Relaxed structures: Pb6S2Se3Te

In Pb6S2Se3Te, one Pb atom in 24 (site 1 of 3) was replaced by In, Sn or Sb. All runs used one cell of 48 atoms, in which the atoms and the lattice relaxed.

Pb6S2Se3Te (P-3m1), relaxed in r2SCAN:
{"group": "P-3m1", "cell": {"a": 4.362, "c": 21.366}, "sites": [["Pb", "2c", 0, 0, 0.2611], ["Pb", "2d", "1/3", "2/3", 0.0941], ["Pb", "2d", "1/3", "2/3", 0.5838], ["S", "2d", "1/3", "2/3", 0.3384], ["Se", "1b", 0, 0, 0.5], ["Se", "2d", "1/3", "2/3", 0.8228], ["Te", "1a", 0, 0, 0]]}

Pb6S2Se3Te (P-3m1), relaxed in LC-ωPBE:
{"group": "P-3m1", "cell": {"a": 4.329, "c": 21.199}, "sites": [["Pb", "2c", 0, 0, 0.2604], ["Pb", "2d", "1/3", "2/3", 0.0936], ["Pb", "2d", "1/3", "2/3", 0.5838], ["S", "2d", "1/3", "2/3", 0.3383], ["Se", "1b", 0, 0, 0.5], ["Se", "2d", "1/3", "2/3", 0.8233], ["Te", "1a", 0, 0, 0]]}

In substituting for Pb (site 1 of 3) in Pb6S2Se3Te (P-3m1), 1 in 24, relaxed in r2SCAN (doubtful: the k-mesh, or the interpolation on it, may be too coarse):
{"group": "P3m1", "cell": {"a": 8.722, "c": 21.262}, "sites": [["In", "1a", 0, 0, 0.4154], ["Pb", "1a", 0, 0, 0.9046], ["Pb", "1b", "1/3", "2/3", 0.2562], ["Pb", "1b", "1/3", "2/3", 0.7396], ["Pb", "1c", "2/3", "1/3", 0.0914], ["Pb", "1c", "2/3", "1/3", 0.5856], ["Pb", "3d", 0.0004, 0.5002, 0.9055], ["Pb", "3d", 0.1653, 0.3305, 0.5819], ["Pb", "3d", 0.1669, 0.3337, 0.0952], ["Pb", "3d", 0.3283, 0.1641, 0.2641], ["Pb", "3d", 0.3345, 0.1673, 0.7377], ["Pb", "3d", 0.5007, 0.0015, 0.4167], ["S", "1a", 0, 0, 0.6609], ["S", "1c", "2/3", "1/3", 0.34], ["S", "3d", 0.1488, 0.2975, 0.3464], ["S", "3d", 0.506, 0.0121, 0.6582], ["Se", "1a", 0, 0, 0.1774], ["Se", "1b", "1/3", "2/3", 0.4998], ["Se", "1c", "2/3", "1/3", 0.8226], ["Se", "3d", 0.009, 0.5045, 0.1807], ["Se", "3d", 0.1685, 0.337, 0.8214], ["Se", "3d", 0.3103, 0.1551, 0.4936], ["Te", "1b", "1/3", "2/3", 0], ["Te", "3d", 0.3334, 0.1667, 0.0008]]}

In substituting for Pb (site 1 of 3) in Pb6S2Se3Te (P-3m1), 1 in 24, relaxed in PBEsol (doubtful: the k-mesh, or the interpolation on it, may be too coarse):
{"group": "P3m1", "cell": {"a": 8.606, "c": 20.992}, "sites": [["In", "1a", 0, 0, 0.4156], ["Pb", "1a", 0, 0, 0.9047], ["Pb", "1b", "1/3", "2/3", 0.2589], ["Pb", "1b", "1/3", "2/3", 0.738], ["Pb", "1c", "2/3", "1/3", 0.0934], ["Pb", "1c", "2/3", "1/3", 0.5837], ["Pb", "3d", 0.0004, 0.5002, 0.9053], ["Pb", "3d", 0.1657, 0.3313, 0.5824], ["Pb", "3d", 0.1668, 0.3336, 0.0952], ["Pb", "3d", 0.3299, 0.165, 0.2636], ["Pb", "3d", 0.3341, 0.1671, 0.7377], ["Pb", "3d", 0.5003, 0.0006, 0.4162], ["S", "1a", 0, 0, 0.6613], ["S", "1c", "2/3", "1/3", 0.3392], ["S", "3d", 0.1513, 0.3025, 0.3458], ["S", "3d", 0.5046, 0.0091, 0.6582], ["Se", "1a", 0, 0, 0.1773], ["Se", "1b", "1/3", "2/3", 0.4998], ["Se", "1c", "2/3", "1/3", 0.8226], ["Se", "3d", 0.007, 0.5035, 0.181], ["Se", "3d", 0.168, 0.336, 0.8213], ["Se", "3d", 0.3131, 0.1565, 0.4941], ["Te", "1b", "1/3", "2/3", 0], ["Te", "3d", 0.3336, 0.1668, 0.001]]}

Sn substituting for Pb (site 1 of 3) in Pb6S2Se3Te (P-3m1), 1 in 24, relaxed in r2SCAN:
{"group": "P3m1", "cell": {"a": 8.723, "c": 21.373}, "sites": [["Pb", "1a", 0, 0, 0.9032], ["Pb", "1b", "1/3", "2/3", 0.2581], ["Pb", "1b", "1/3", "2/3", 0.7365], ["Pb", "1c", "2/3", "1/3", 0.091], ["Pb", "1c", "2/3", "1/3", 0.5798], ["Pb", "3d", 0.0002, 0.5001, 0.9043], ["Pb", "3d", 0.1669, 0.3339, 0.0929], ["Pb", "3d", 0.167, 0.3339, 0.582], ["Pb", "3d", 0.3312, 0.1656, 0.2602], ["Pb", "3d", 0.3336, 0.1668, 0.737], ["Pb", "3d", 0.5018, 0.0037, 0.4159], ["S", "1a", 0, 0, 0.663], ["S", "1c", "2/3", "1/3", 0.3409], ["S", "3d", 0.006, 0.503, 0.6634], ["S", "3d", 0.1581, 0.3162, 0.3417], ["Se", "1a", 0, 0, 0.1784], ["Se", "1b", "1/3", "2/3", 0.5013], ["Se", "1c", "2/3", "1/3", 0.8238], ["Se", "3d", 0.0058, 0.5029, 0.1797], ["Se", "3d", 0.1652, 0.3304, 0.8246], ["Se", "3d", 0.3385, 0.1693, 0.501], ["Sn", "1a", 0, 0, 0.41], ["Te", "1b", "1/3", "2/3", 0.0007], ["Te", "3d", 0.3345, 0.1673, 0.0016]]}

Sn substituting for Pb (site 1 of 3) in Pb6S2Se3Te (P-3m1), 1 in 24, relaxed in PBEsol:
{"group": "P3m1", "cell": {"a": 8.607, "c": 21.078}, "sites": [["Pb", "1a", 0, 0, 0.906], ["Pb", "1b", "1/3", "2/3", 0.263], ["Pb", "1b", "1/3", "2/3", 0.7383], ["Pb", "1c", "2/3", "1/3", 0.0952], ["Pb", "1c", "2/3", "1/3", 0.5821], ["Pb", "3d", 0.1668, 0.3337, 0.5836], ["Pb", "3d", 0.1669, 0.3338, 0.0946], ["Pb", "3d", 0.3319, 0.166, 0.262], ["Pb", "3d", 0.3333, 0.1666, 0.7382], ["Pb", "3d", 0.5, 0.0001, 0.9056], ["Pb", "3d", 0.5007, 0.0013, 0.4164], ["S", "1a", 0, 0, 0.6617], ["S", "1c", "2/3", "1/3", 0.3389], ["S", "3d", 0.0014, 0.5007, 0.6607], ["S", "3d", 0.1621, 0.3242, 0.3396], ["Se", "1a", 0, 0, 0.1774], ["Se", "1b", "1/3", "2/3", 0.5], ["Se", "1c", "2/3", "1/3", 0.8227], ["Se", "3d", 0.0038, 0.5019, 0.178], ["Se", "3d", 0.1659, 0.3318, 0.8224], ["Se", "3d", 0.3315, 0.1657, 0.4985], ["Sn", "1a", 0, 0, 0.4154], ["Te", "1b", "1/3", "2/3", 0], ["Te", "3d", 0.3349, 0.1675, 0.0002]]}

Sn substituting for Pb (site 1 of 3) in Pb6S2Se3Te (P-3m1), 1 in 24, relaxed in LC-ωPBE (doubtful: the cells may differ in a second way, such as a distortion that only some of them made, so their differences needn't come from the stated change):
{"group": "P3m1", "cell": {"a": 8.784, "c": 21.204}, "sites": [["Pb", "1a", 0, 0, 0.9023], ["Pb", "1b", "1/3", "2/3", 0.252], ["Pb", "1b", "1/3", "2/3", 0.7364], ["Pb", "1c", "2/3", "1/3", 0.0863], ["Pb", "1c", "2/3", "1/3", 0.5792], ["Pb", "3d", 0.1729, 0.3459, 0.0942], ["Pb", "3d", 0.1781, 0.3563, 0.5852], ["Pb", "3d", 0.3141, 0.157, 0.7418], ["Pb", "3d", 0.3144, 0.1572, 0.2604], ["Pb", "3d", 0.5061, 0.0122, 0.908], ["Pb", "3d", 0.5128, 0.0256, 0.4194], ["S", "1a", 0, 0, 0.6712], ["S", "1c", "2/3", "1/3", 0.3437], ["S", "3d", 0.032, 0.516, 0.6604], ["S", "3d", 0.146, 0.2921, 0.3363], ["Se", "1a", 0, 0, 0.1772], ["Se", "1b", "1/3", "2/3", 0.504], ["Se", "1c", "2/3", "1/3", 0.8298], ["Se", "3d", 0.0194, 0.5097, 0.1756], ["Se", "3d", 0.1581, 0.3163, 0.8231], ["Se", "3d", 0.361, 0.1805, 0.4997], ["Sn", "1a", 0, 0, 0.4047], ["Te", "1b", "1/3", "2/3", 0.0016], ["Te", "3d", 0.3401, 0.17, 0.9998]]}

Sb substituting for Pb (site 1 of 3) in Pb6S2Se3Te (P-3m1), 1 in 24, relaxed in r2SCAN:
{"group": "P3m1", "cell": {"a": 8.741, "c": 21.351}, "sites": [["Pb", "1a", 0, 0, 0.9016], ["Pb", "1b", "1/3", "2/3", 0.2549], ["Pb", "1b", "1/3", "2/3", 0.7362], ["Pb", "1c", "2/3", "1/3", 0.0885], ["Pb", "1c", "2/3", "1/3", 0.5811], ["Pb", "3d", 0.0016, 0.5008, 0.9034], ["Pb", "3d", 0.166, 0.332, 0.0923], ["Pb", "3d", 0.1672, 0.3344, 0.5828], ["Pb", "3d", 0.3337, 0.1668, 0.2598], ["Pb", "3d", 0.3344, 0.1672, 0.7367], ["Pb", "3d", 0.5039, 0.0079, 0.4186], ["S", "1a", 0, 0, 0.6616], ["S", "1c", "2/3", "1/3", 0.3404], ["S", "3d", 0.0044, 0.5022, 0.6624], ["S", "3d", 0.1468, 0.2936, 0.3456], ["Sb", "1a", 0, 0, 0.4072], ["Se", "1a", 0, 0, 0.1775], ["Se", "1b", "1/3", "2/3", 0.5005], ["Se", "1c", "2/3", "1/3", 0.8228], ["Se", "3d", 0.01, 0.505, 0.1816], ["Se", "3d", 0.1658, 0.3316, 0.8239], ["Se", "3d", 0.3392, 0.1696, 0.5003], ["Te", "1b", "1/3", "2/3", 0], ["Te", "3d", 0.334, 0.167, 0.0018]]}

Sb substituting for Pb (site 1 of 3) in Pb6S2Se3Te (P-3m1), 1 in 24, relaxed in PBEsol:
{"group": "P3m1", "cell": {"a": 8.614, "c": 21.049}, "sites": [["Pb", "1a", 0, 0, 0.9037], ["Pb", "1b", "1/3", "2/3", 0.2591], ["Pb", "1b", "1/3", "2/3", 0.7374], ["Pb", "1c", "2/3", "1/3", 0.092], ["Pb", "1c", "2/3", "1/3", 0.5821], ["Pb", "3d", 0.0009, 0.5004, 0.9048], ["Pb", "3d", 0.1664, 0.3328, 0.094], ["Pb", "3d", 0.1666, 0.3331, 0.5833], ["Pb", "3d", 0.333, 0.1665, 0.2614], ["Pb", "3d", 0.3343, 0.1672, 0.7376], ["Pb", "3d", 0.5012, 0.0023, 0.4167], ["S", "1a", 0, 0, 0.6613], ["S", "1c", "2/3", "1/3", 0.3392], ["S", "3d", 0.1528, 0.3056, 0.3444], ["S", "3d", 0.5017, 0.0033, 0.6602], ["Sb", "1a", 0, 0, 0.413], ["Se", "1a", 0, 0, 0.1774], ["Se", "1b", "1/3", "2/3", 0.4999], ["Se", "1c", "2/3", "1/3", 0.8227], ["Se", "3d", 0.007, 0.5035, 0.1807], ["Se", "3d", 0.1671, 0.3343, 0.8223], ["Se", "3d", 0.3264, 0.1632, 0.4974], ["Te", "1b", "1/3", "2/3", 0.0001], ["Te", "3d", 0.3334, 0.1667, 0.001]]}
